Relaxed structures: AuCu3Sn4

Biaxial strain was applied to AuCu3Sn4 in the (001) plane. Positive strain is tensile. Indices refer to the conventional cell of the ordered crystal (C2). On the hexagonal axes of the simpler crystal in which Cu and Au aren't told apart, (001) is of the type {11-21}. The atoms and the rest of the lattice relaxed, so that the only stress is the imposed one.

AuCu3Sn4 (C2), -1% biaxial strain in the (001) plane, relaxed in r2SCAN:
{"group": "C2", "cell": {"a": 10.991, "b": 7.222, "c": 8.471, "beta": 111.83}, "sites": [["Au", "4c", 0.1257, 0.8688, 0.3116], ["Cu", "4c", 0.1197, 0.379, 0.557], ["Cu", "4c", 0.1234, 0.3788, 0.062], ["Cu", "4c", 0.1311, 0.8732, 0.8185], ["Sn", "2a", 0, 0.0467, 0], ["Sn", "2b", 0, 0.0484, 0.5], ["Sn", "4c", 0.007, 0.5321, 0.7547], ["Sn", "4c", 0.2446, 0.2038, 0.8796], ["Sn", "4c", 0.2486, 0.2168, 0.3665]]}

AuCu3Sn4 (C2), -1% biaxial strain in the (001) plane, relaxed in LDA:
{"group": "C2", "cell": {"a": 10.807, "b": 7.11, "c": 8.342, "beta": 111.85}, "sites": [["Au", "4c", 0.1256, 0.8685, 0.3117], ["Cu", "4c", 0.1198, 0.3793, 0.5568], ["Cu", "4c", 0.1233, 0.3791, 0.0618], ["Cu", "4c", 0.1312, 0.873, 0.819], ["Sn", "2a", 0, 0.0474, 0], ["Sn", "2b", 0, 0.0493, 0.5], ["Sn", "4c", 0.007, 0.5315, 0.7546], ["Sn", "4c", 0.2445, 0.2035, 0.8797], ["Sn", "4c", 0.2488, 0.2167, 0.3659]]}

AuCu3Sn4 (C2), -0.5% biaxial strain in the (001) plane, relaxed in r2SCAN:
{"group": "C2", "cell": {"a": 11.047, "b": 7.259, "c": 8.439, "beta": 111.99}, "sites": [["Au", "4c", 0.1256, 0.8689, 0.3115], ["Cu", "4c", 0.1197, 0.3786, 0.5574], ["Cu", "4c", 0.1235, 0.379, 0.0621], ["Cu", "4c", 0.1311, 0.8733, 0.8183], ["Sn", "2a", 0, 0.0485, 0], ["Sn", "2b", 0, 0.0493, 0.5], ["Sn", "4c", 0.0069, 0.5333, 0.7546], ["Sn", "4c", 0.2444, 0.2027, 0.8794], ["Sn", "4c", 0.2488, 0.2153, 0.3665]]}

AuCu3Sn4 (C2), -0.5% biaxial strain in the (001) plane, relaxed in LDA:
{"group": "C2", "cell": {"a": 10.862, "b": 7.146, "c": 8.309, "beta": 112.01}, "sites": [["Au", "4c", 0.1256, 0.8686, 0.3115], ["Cu", "4c", 0.1198, 0.3788, 0.5573], ["Cu", "4c", 0.1235, 0.3792, 0.0619], ["Cu", "4c", 0.1311, 0.8732, 0.8187], ["Sn", "2a", 0, 0.0491, 0], ["Sn", "2b", 0, 0.0501, 0.5], ["Sn", "4c", 0.0067, 0.5327, 0.7544], ["Sn", "4c", 0.2444, 0.2026, 0.8795], ["Sn", "4c", 0.249, 0.2152, 0.3659]]}

AuCu3Sn4 (C2), +0.5% biaxial strain in the (001) plane, relaxed in r2SCAN:
{"group": "C2", "cell": {"a": 11.158, "b": 7.332, "c": 8.375, "beta": 112.28}, "sites": [["Au", "4c", 0.1255, 0.8692, 0.311], ["Cu", "4c", 0.1197, 0.3777, 0.5583], ["Cu", "4c", 0.1238, 0.3793, 0.0623], ["Cu", "4c", 0.1309, 0.8736, 0.8176], ["Sn", "2a", 0, 0.0522, 0], ["Sn", "2b", 0, 0.051, 0.5], ["Sn", "4c", 0.0063, 0.5357, 0.7542], ["Sn", "4c", 0.2442, 0.2006, 0.8792], ["Sn", "4c", 0.2492, 0.2124, 0.3665]]}

AuCu3Sn4 (C2), +0.5% biaxial strain in the (001) plane, relaxed in LDA:
{"group": "C2", "cell": {"a": 10.971, "b": 7.218, "c": 8.244, "beta": 112.3}, "sites": [["Au", "4c", 0.1255, 0.8691, 0.311], ["Cu", "4c", 0.1198, 0.3778, 0.5583], ["Cu", "4c", 0.1238, 0.3795, 0.0622], ["Cu", "4c", 0.1308, 0.8735, 0.8179], ["Sn", "2a", 0, 0.0527, 0], ["Sn", "2b", 0, 0.0515, 0.5], ["Sn", "4c", 0.006, 0.535, 0.7539], ["Sn", "4c", 0.2443, 0.2006, 0.8794], ["Sn", "4c", 0.2494, 0.2125, 0.3661]]}

AuCu3Sn4 (C2), +1% biaxial strain in the (001) plane, relaxed in r2SCAN:
{"group": "C2", "cell": {"a": 11.214, "b": 7.368, "c": 8.337, "beta": 112.38}, "sites": [["Au", "4c", 0.1255, 0.8693, 0.3107], ["Cu", "4c", 0.1197, 0.3774, 0.5586], ["Cu", "4c", 0.1239, 0.3794, 0.0626], ["Cu", "4c", 0.1308, 0.8738, 0.8173], ["Sn", "2a", 0, 0.0544, 0], ["Sn", "2b", 0, 0.052, 0.5], ["Sn", "4c", 0.0062, 0.5371, 0.7541], ["Sn", "4c", 0.2442, 0.1994, 0.8792], ["Sn", "4c", 0.2494, 0.2106, 0.3666]]}

AuCu3Sn4 (C2), +1% biaxial strain in the (001) plane, relaxed in LDA:
{"group": "C2", "cell": {"a": 11.026, "b": 7.254, "c": 8.206, "beta": 112.4}, "sites": [["Au", "4c", 0.1255, 0.8692, 0.3107], ["Cu", "4c", 0.1198, 0.3773, 0.5588], ["Cu", "4c", 0.1239, 0.3797, 0.0624], ["Cu", "4c", 0.1307, 0.8737, 0.8175], ["Sn", "2a", 0, 0.0548, 0], ["Sn", "2b", 0, 0.0523, 0.5], ["Sn", "4c", 0.0058, 0.5363, 0.7538], ["Sn", "4c", 0.2442, 0.1994, 0.8795], ["Sn", "4c", 0.2496, 0.2108, 0.3662]]}

AuCu3Sn4 (C2), +1% biaxial strain in the (001) plane, other dimensions held, relaxed in r2SCAN:
{"group": "C2", "cell": {"a": 11.214, "b": 7.368, "c": 8.419, "beta": 112.35}, "sites": [["Au", "4c", 0.1256, 0.8693, 0.3111], ["Cu", "4c", 0.1197, 0.3777, 0.5584], ["Cu", "4c", 0.1237, 0.3791, 0.0622], ["Cu", "4c", 0.1309, 0.8737, 0.8175], ["Sn", "2a", 0, 0.0521, 0], ["Sn", "2b", 0, 0.051, 0.5], ["Sn", "4c", 0.0061, 0.5357, 0.7541], ["Sn", "4c", 0.2445, 0.2006, 0.8794], ["Sn", "4c", 0.2492, 0.2124, 0.3666]]}

AuCu3Sn4 (C2), +1% biaxial strain in the (001) plane, other dimensions held, relaxed in LDA:
{"group": "C2", "cell": {"a": 11.026, "b": 7.254, "c": 8.29, "beta": 112.38}, "sites": [["Au", "4c", 0.1255, 0.8691, 0.3111], ["Cu", "4c", 0.1198, 0.3778, 0.5585], ["Cu", "4c", 0.1237, 0.3793, 0.062], ["Cu", "4c", 0.1309, 0.8737, 0.8178], ["Sn", "2a", 0, 0.0524, 0], ["Sn", "2b", 0, 0.0515, 0.5], ["Sn", "4c", 0.0059, 0.5349, 0.7539], ["Sn", "4c", 0.2447, 0.2007, 0.8796], ["Sn", "4c", 0.2493, 0.2125, 0.3661]]}
